Relaxed structures: InAl5P6

One point defect at a time was put into InAl5P6: P-on-Al antisite (site 2 of 3); P vacancy (next to 3 Al and 1 In); P interstitial. The perfect cell has 24 atoms. Its lattice was held, and the atoms relaxed.

InAl5P6 (C222), relaxed in vdW-DF3-opt1 (Quantum ESPRESSO):
{"group": "C222", "cell": {"a": 5.547, "b": 16.609, "c": 5.542}, "sites": [["Al", "2c", 0, 0.5, 0.5], ["Al", "4g", 0, 0.3323, 0], ["Al", "4h", 0, 0.1694, 0.5], ["In", "2a", 0, 0, 0], ["P", "4k", 0.25, 0.25, 0.2456], ["P", "8l", 0.2382, 0.412, 0.7367]]}

A neutral P-on-Al antisite (site 2 of 3) in InAl5P6 (C222), 24-atom cell, spin-polarized, relaxed in r2SCAN (VASP):
24
Lattice="5.5401 0 5.5406 -5.5401 0 5.5406 2.77 -8.3077 0" pbc="T T T"
P 1.318 -6.848 1.441
P 1.446 -1.455 1.469
Al 2.761 -5.491 2.766
Al 0.001 -2.813 2.776
Al -2.764 -0.006 2.765
Al 2.767 -0.002 2.777
P -1.324 -6.859 4.081
P 4.228 -6.829 4.084
P 4.065 -1.497 4.092
P -1.438 -1.446 4.082
P 1.372 -4.17 4.178
Al -0.01 -5.524 5.544
Al 5.547 -5.501 5.537
Al 2.766 -2.83 5.539
Al -2.766 -2.743 5.542
In 5.535 -0.019 5.533
In 2.777 -8.299 5.55
P 4.162 -4.157 6.91
P -1.426 -4.145 6.873
P 1.317 -6.84 7.012
P 1.476 -1.483 6.981
Al 2.776 -5.486 8.315
P 0.001 -2.818 8.302
P 1.422 -4.127 9.743

A neutral P-on-Al antisite (site 2 of 3) in InAl5P6 (C222), 24-atom cell, spin-polarized, relaxed in PBEsol (VASP):
24
Lattice="5.5357 0 5.5354 -5.5357 0 5.5354 2.7679 -8.2985 0" pbc="T T T"
P 1.322 -6.842 1.427
P 1.44 -1.452 1.467
Al 2.76 -5.488 2.765
Al 0 -2.811 2.777
Al -2.763 0.001 2.762
Al 2.77 -0.008 2.774
P -1.331 -6.847 4.082
P 4.226 -6.832 4.083
P 4.079 -1.514 4.077
P -1.433 -1.437 4.08
P 1.37 -4.17 4.176
In 2.778 -8.293 5.55
Al -0.012 -5.517 5.546
Al 5.542 -5.492 5.526
Al 2.764 -2.829 5.536
Al -2.764 -2.733 5.537
In 5.531 -0.026 5.521
P 4.16 -4.153 6.905
P -1.417 -4.126 6.883
P 1.319 -6.836 7.005
P 1.467 -1.489 6.986
Al 2.769 -5.474 8.307
P 0.001 -2.816 8.29
P 1.405 -4.1 9.718

A neutral P vacancy (next to 3 Al and 1 In) in InAl5P6 (C222), 24-atom cell, spin-polarized, relaxed in r2SCAN (VASP):
23
Lattice="5.5401 0 5.5406 -5.5401 0 5.5406 2.77 -8.3077 0" pbc="T T T"
In 0.004 -0.009 0.002
P 1.475 -1.53 1.412
P 1.319 -6.853 1.452
Al 2.825 -5.524 2.738
Al -0.005 -2.772 2.823
Al 2.643 -0.142 2.889
P -1.293 -6.908 4.055
P 4.171 -6.881 4.142
P 1.433 -4.164 4.14
P 4.12 -1.508 4.08
P -1.384 -1.365 4.174
Al 0.101 -5.622 5.445
Al 5.554 -5.517 5.509
Al -2.681 -2.849 5.477
Al 2.703 -2.734 5.554
In 2.353 -7.826 5.905
P -1.279 -4.251 6.856
P 4.167 -4.102 6.882
P 1.325 -1.336 6.923
Al 2.878 -5.537 8.26
Al 0.049 -2.824 8.252
Al 2.781 -0.074 8.287
P 1.429 -4.211 9.641

A neutral P vacancy (next to 3 Al and 1 In) in InAl5P6 (C222), 24-atom cell, spin-polarized, relaxed in PBEsol (VASP):
23
Lattice="5.5357 0 5.5354 -5.5357 0 5.5354 2.7679 -8.2985 0" pbc="T T T"
P 1.464 -1.538 1.394
P 1.313 -6.846 1.452
Al 2.816 -5.515 2.736
Al -0.008 -2.768 2.839
Al 2.61 -0.15 2.886
P -1.296 -6.901 4.048
P 4.156 -6.87 4.15
P 4.12 -1.497 4.064
P 1.428 -4.17 4.152
P -1.357 -1.337 4.199
Al 0.1 -5.64 5.465
Al 5.558 -5.499 5.499
Al -2.671 -2.852 5.455
Al 2.701 -2.724 5.546
In 5.536 -0.002 5.535
In 2.372 -7.791 5.937
P -1.282 -4.246 6.85
P 4.171 -4.087 6.875
P 1.322 -1.323 6.91
Al 2.863 -5.569 8.197
Al 0.054 -2.822 8.238
Al 2.785 -0.08 8.289
P 1.443 -4.218 9.607

A neutral P interstitial in InAl5P6 (C222), 24-atom cell, relaxed in r2SCAN (VASP):
25
Lattice="5.5401 0 5.5406 -5.5401 0 5.5406 2.77 -8.3077 0" pbc="T T T"
In 0.069 -0.009 0.099
P 1.445 -1.78 1.28
P 1.341 -6.841 1.494
P 4.678 -7 2.515
Al 0.019 -8.294 2.776
Al 2.701 -5.359 2.775
Al -0.021 -2.844 2.793
P -1.404 -1.428 4.036
P -1.278 -6.9 4.14
P 1.291 -4.131 4.231
P 4.222 -1.609 4.179
P 3.994 -6.436 4.431
Al -2.692 -2.905 5.364
In 0.118 -0.102 5.509
Al 0.005 -5.583 5.632
Al 2.783 -2.879 5.561
Al 5.639 -5.403 5.681
P -1.365 -4.107 6.883
P 1.408 -6.978 6.982
P 4.141 -4.176 6.993
P 1.529 -1.507 7.022
Al -2.502 -0.61 8.031
Al 2.827 -5.64 8.314
Al 0.079 -2.886 8.306
P 1.443 -4.285 9.636

A neutral P interstitial in InAl5P6 (C222), 24-atom cell, relaxed in PBEsol (VASP):
25
Lattice="5.5357 0 5.5354 -5.5357 0 5.5354 2.7679 -8.2985 0" pbc="T T T"
In 0.08 -0.004 0.127
P 1.428 -1.811 1.273
P 1.352 -6.822 1.504
P 4.695 -7.009 2.429
Al 0.014 -8.271 2.777
Al 2.661 -5.304 2.794
Al -0.04 -2.855 2.794
P -1.402 -1.413 4.031
P -1.28 -6.892 4.154
P 4.228 -1.599 4.21
P 1.255 -4.123 4.266
P 4.026 -6.422 4.368
Al -2.681 -2.904 5.345
In 0.14 -0.085 5.474
Al 2.772 -2.875 5.566
Al -0.013 -5.59 5.67
Al 5.658 -5.388 5.664
P -1.376 -4.091 6.898
P 1.411 -6.993 6.982
P 4.131 -4.192 6.975
P 1.522 -1.488 7.016
Al -2.487 -0.663 8.013
Al 2.828 -5.648 8.304
Al 0.074 -2.863 8.306
P 1.449 -4.278 9.606

A neutral P interstitial in InAl5P6 (C222), 24-atom cell, relaxed in vdW-DF3-opt1 (Quantum ESPRESSO):
25
Lattice="5.5467 0 5.5423 -5.5467 0 5.5423 2.7734 -8.3046 0" pbc="T T T"
In 0.084 -0.007 0.127
P 1.452 -1.804 1.282
P 1.347 -6.827 1.502
P 4.676 -7.015 2.46
Al 0.012 -8.277 2.779
Al 2.658 -5.306 2.793
Al -0.036 -2.845 2.791
P -1.408 -1.416 4.029
P -1.281 -6.895 4.155
P 4.241 -1.607 4.211
P 1.258 -4.116 4.266
P 4.003 -6.411 4.394
Al -2.685 -2.908 5.35
In 0.146 -0.099 5.479
Al 2.785 -2.879 5.572
Al -0.003 -5.597 5.668
Al 5.66 -5.399 5.667
P -1.376 -4.102 6.898
P 1.427 -7.003 6.977
P 4.145 -4.191 6.988
P 1.532 -1.499 7.027
Al -2.491 -0.635 8.044
Al 2.833 -5.655 8.311
Al 0.076 -2.875 8.312
P 1.452 -4.285 9.621
